Relaxed structures: SnSiGe2

In SnSiGe2, every Si atom was replaced by V, Nb or Pb. Each began in the structure of SnSiGe2, and the atoms and the lattice relaxed within its symmetry.

SnSiGe2 (Pmm2), relaxed in PBEsol:
{"group": "Pmm2", "cell": {"a": 4.103, "b": 4.134, "c": 5.854}, "sites": [["Ge", "1a", 0, 0, 0.5047], ["Ge", "1b", 0, 0.5, 0.2689], ["Si", "1c", 0.5, 0, 0.7323], ["Sn", "1d", 0.5, 0.5, 0.9942]]}

SnVGe2 (Pmm2), held on the lattice of SnSiGe2, spin-polarized, relaxed in PBEsol:
{"group": "Pmm2", "cell": {"a": 4.102, "b": 4.141, "c": 5.848}, "sites": [["Ge", "1a", 0, 0, 0.5074], ["Ge", "1b", 0, 0.5, 0.2789], ["Sn", "1d", 0.5, 0.5, 0.9936], ["V", "1c", 0.5, 0, 0.72]]}
